Crystal record: CaPt2P4 (I4/mmm)

CaPt2P4 was modelled from CaNi2P4 (I4/mmm) by replacing Ni by Pt.

Method
The geometry is from r2SCAN (our DFT code, 500 eV cutoff) under symmetry constraints. Values from PBEsol (our DFT code) follow a separate relaxation.

Computing times, on virtual CPUs of a shared AMD EPYC server
Method | k-points | One run
r2SCAN (our DFT code) | 9×9×9 | 54 s on 1 CPU
r2SCAN (VASP) | 9×9×9 | not given
PBEsol (our DFT code) | 9×9×9 | 42 s on 1 CPU
r2SCAN (our DFT code, second run) | 9×9×9 | 37 s on 1 CPU
HSE06 (our DFT code) | 9×9×9 | 38 s on 12 CPUs
One run is the wall time to compute the 7-atom cell from scratch, at fixed geometry with those k-points, plus any analysis of its bands, orbitals and charges, which differs between methods.

A machine-learned potential finds that this structure, once disturbed, distorts and gains at least 8 meV per atom. The formation energy's elemental references include orthorhombic P.

Properties
Property | Method and value
Formation energy (eV/atom) | r2SCAN gives −0.626, PBEsol gives −0.589
Volume per atom (Å³) | r2SCAN gives 18.79, PBEsol gives 18.58
Highest TO phonon at Γ (cm⁻¹) | PBEsol gives 565

It has no band gap in r2SCAN. It has none in HSE06 either. The machine-learned potential SevenNet-0 has no result, as it relaxes the crystal to another structure.

Stability
At 0 K, PBEsol finds it unstable against strain.

Structure
The crystal is tetragonal (I4/mmm). Its primitive cell in extended XYZ format, in Å:
7
Lattice="-3.4575 3.4575 2.7508 3.4575 -3.4575 2.7508 3.4575 3.4575 -2.7508" pbc="T T T"
P 1.926 3.458 0
P 1.532 0 2.751
P 3.458 1.926 0
P 0 1.532 2.751
Ca 0 0 0
Pt 0 3.458 1.375
Pt 3.458 0 1.375